Relaxed structures: Ba2ZnAsSb

Films of Ba2ZnAsSb were cut with (010) or (100) faces. Each has the bulk's composition, and bare surfaces. Indices refer to the conventional cell of the ordered crystal (P21/m). The in-plane lattice was held at the bulk's, and all atoms relaxed.

The (010) surface of Ba2ZnAsSb (P21/m), 11.5 Å film, relaxed in HSE06:
25
Lattice="10.0615 -0.0662 0 -2.2334 7.6239 0 0 0 22.1767" pbc="T T F"
As 1.373 1.292 6.304
Sb 6.321 2.835 6.467
Ba 4.319 5.691 6.477
Ba -1.404 5.795 6.524
Zn 1.511 3.396 7.071
Ba 3.753 1.36 8.654
Ba 9.068 1.717 8.692
As 6.394 6.323 8.715
Zn 6.283 3.899 8.806
Sb 1.501 5.297 8.796
As 1.441 1.388 11.088
Sb 6.289 2.535 11.088
Zn 1.545 3.716 11.088
Ba -1.455 5.953 11.088
Ba 4.319 6.041 11.088
Zn 6.283 3.899 13.371
Sb 1.501 5.297 13.381
Ba 3.753 1.36 13.523
Ba 9.068 1.717 13.485
As 6.394 6.323 13.461
Zn 1.511 3.396 15.105
Sb 6.321 2.835 15.71
Ba 4.319 5.691 15.7
Ba -1.404 5.795 15.653
As 1.373 1.292 15.873

The (010) surface of Ba2ZnAsSb (P21/m), 11.5 Å film, relaxed in PBEsol:
25
Lattice="9.8618 0.0007 0 -2.14 7.4366 0 0 0 22.1767" pbc="T T F"
As 1.348 1.237 6.338
Sb 6.169 2.789 6.507
Ba -1.314 5.589 6.548
Ba 4.223 5.677 6.52
Zn 1.54 3.338 7.078
Ba 3.693 1.374 8.707
Ba 8.918 1.788 8.722
As 6.328 6.251 8.721
Zn 6.154 3.862 8.818
Sb 1.526 5.18 8.838
As 1.4 1.319 11.088
Sb 6.154 2.529 11.088
Zn 1.574 3.626 11.088
Ba -1.38 5.727 11.088
Ba 4.281 5.909 11.088
Sb 1.526 5.18 13.338
Zn 6.154 3.862 13.359
Ba 3.692 1.374 13.47
Ba 8.918 1.788 13.454
As 6.328 6.251 13.456
Zn 1.54 3.338 15.098
Ba -1.313 5.589 15.629
Sb 6.169 2.789 15.67
Ba 4.223 5.678 15.657
As 1.347 1.237 15.838

The (010) surface of Ba2ZnAsSb (P21/m), 11.5 Å film, relaxed in r2SCAN:
25
Lattice="10.0871 -0.0551 0 -2.231 7.5693 0 0 0 22.1767" pbc="T T F"
As 1.377 1.322 6.278
Sb 6.339 2.788 6.475
Ba -1.384 5.731 6.5
Ba 4.312 5.66 6.471
Zn 1.511 3.396 7.078
Ba 3.756 1.383 8.664
Ba 9.097 1.728 8.694
As 6.432 6.274 8.698
Zn 6.316 3.87 8.795
Sb 1.508 5.263 8.813
As 1.434 1.385 11.088
Sb 6.306 2.533 11.088
Zn 1.539 3.698 11.088
Ba -1.452 5.879 11.088
Ba 4.353 5.965 11.088
Zn 6.316 3.87 13.382
Sb 1.508 5.263 13.364
Ba 3.756 1.383 13.513
Ba 9.097 1.728 13.483
As 6.432 6.274 13.479
Zn 1.51 3.396 15.098
Sb 6.339 2.788 15.701
Ba -1.385 5.731 15.676
Ba 4.312 5.661 15.706
As 1.377 1.322 15.899

The (100) surface of Ba2ZnAsSb (P21/m), 14.9 Å film, relaxed in HSE06:
20
Lattice="10.0615 0.0001 0 0 4.6351 0 0 0 25.3628" pbc="T T F"
As 8.62 1.158 6.191
Ba 0.729 3.476 6.721
Ba 6.424 3.476 6.706
Sb 3.596 1.158 7.589
Zn 8.517 1.158 8.588
Zn 3.63 3.476 9.016
Sb 8.485 3.476 10.052
Ba 1.322 1.158 10.897
Ba 5.774 1.158 11.119
As 3.59 3.476 11.394
As 0.778 1.158 13.969
Ba 8.656 3.476 14.243
Ba 3.046 3.476 14.466
Sb 5.944 1.158 15.311
Zn 0.738 1.158 16.347
Zn 5.912 3.476 16.774
Sb 0.772 3.476 17.774
Ba 3.639 1.158 18.641
Ba 8.006 1.158 18.657
As 5.809 3.476 19.172

The (100) surface of Ba2ZnAsSb (P21/m), 14.9 Å film, relaxed in PBEsol:
20
Lattice="9.8618 0.0001 0 0 4.5884 0 0 0 25.3628" pbc="T T F"
As 8.489 1.146 6.29
Ba 6.309 3.441 6.835
Ba 0.761 3.441 6.872
Sb 3.575 1.146 7.71
Zn 8.358 1.146 8.659
Zn 3.597 3.441 9.112
Sb 8.328 3.441 10.103
Ba 1.298 1.146 10.883
Ba 5.69 1.147 11.152
As 3.526 3.441 11.464
As 0.755 1.147 13.899
Ba 8.452 3.441 14.211
Ba 2.983 3.441 14.48
Sb 5.815 1.147 15.26
Zn 0.684 1.147 16.25
Zn 5.785 3.441 16.703
Sb 0.706 3.441 17.653
Ba 3.52 1.147 18.491
Ba 7.834 1.147 18.528
As 5.654 3.441 19.073

The (100) surface of Ba2ZnAsSb (P21/m), 14.9 Å film, relaxed in r2SCAN:
20
Lattice="10.0871 0.0001 0 0 4.6348 0 0 0 25.3628" pbc="T T F"
As 8.659 1.158 6.253
Ba 0.75 3.476 6.772
Ba 6.451 3.476 6.766
Sb 3.621 1.158 7.629
Zn 8.551 1.158 8.63
Zn 3.646 3.476 9.039
Sb 8.516 3.476 10.08
Ba 1.328 1.158 10.889
Ba 5.793 1.158 11.131
As 3.601 3.476 11.4
As 0.778 1.158 13.963
Ba 8.673 3.476 14.232
Ba 3.051 3.476 14.473
Sb 5.95 1.158 15.283
Zn 0.733 1.158 16.324
Zn 5.915 3.476 16.733
Sb 0.758 3.476 17.734
Ba 3.629 1.158 18.591
Ba 8.015 1.158 18.597
As 5.807 3.476 19.11
